Relaxed structures: InGaPSb

In InGaPSb, every Ga atom was replaced by B or Al. Each began in the structure of InGaPSb, and the atoms and the lattice relaxed within its symmetry.

InAlPSb (Pmm2), held on the lattice of InGaPSb, relaxed in PBEsol (VASP):
{"group": "Pmm2", "cell": {"a": 4.186, "b": 4.254, "c": 6.03}, "sites": [["Al", "1a", 0, 0, 0.0264], ["In", "1d", 0.5, 0.5, 0.4724], ["P", "1c", 0.5, 0, 0.2316], ["Sb", "1b", 0, 0.5, 0.7697]]}
